Relaxed structures: ZrO2

A uniaxial stress strained ZrO2 along [110]. Positive strain is tensile. The atoms and the rest of the lattice relaxed, so that the only stress is the imposed one.

ZrO2 (P42/nmc), -2% uniaxial strain along [110], relaxed in PBEsol (VASP):
{"group": "Ccce", "origin": 2, "cell": {"a": 4.971, "b": 5.099, "c": 5.197}, "sites": [["O", "8h", 0.25, 0, 0.4528], ["Zr", "4b", 0, 0.25, 0.75]]}

ZrO2 (P42/nmc), -1% uniaxial strain along [110], relaxed in PBEsol (VASP):
{"group": "Ccce", "origin": 2, "cell": {"a": 5.022, "b": 5.086, "c": 5.185}, "sites": [["O", "8h", 0.25, 0, 0.4527], ["Zr", "4b", 0, 0.25, 0.75]]}

ZrO2 (P42/nmc), +2% uniaxial strain along [110], other dimensions held, relaxed in PBEsol (VASP):
{"group": "Ccce", "origin": 2, "cell": {"a": 5.073, "b": 5.174, "c": 5.176}, "sites": [["O", "8h", 0.25, 0, 0.0507], ["Zr", "4b", 0, 0.25, 0.75]]}
